Relaxed structures: RhCuAl4

In RhCuAl4, every Rh atom was replaced by Co, Ni, Ag or Ir. Each began in the structure of RhCuAl4, and the atoms and the lattice relaxed within its symmetry.

NiCuAl4 (P4/mmm), unstable to distortion according to a learned potential, relaxed in PBE (VASP):
{"group": "P4/mmm", "cell": {"a": 4.13, "c": 5.555}, "sites": [["Al", "4i", 0, 0.5, 0.2567], ["Cu", "1a", 0, 0, 0], ["Ni", "1b", 0, 0, 0.5]]}

AgCuAl4 (P4/mmm), unstable to distortion according to a learned potential, relaxed in PBE (VASP):
{"group": "P4/mmm", "cell": {"a": 4.112, "c": 6.363}, "sites": [["Ag", "1b", 0, 0, 0.5], ["Al", "4i", 0, 0.5, 0.2261], ["Cu", "1a", 0, 0, 0]]}
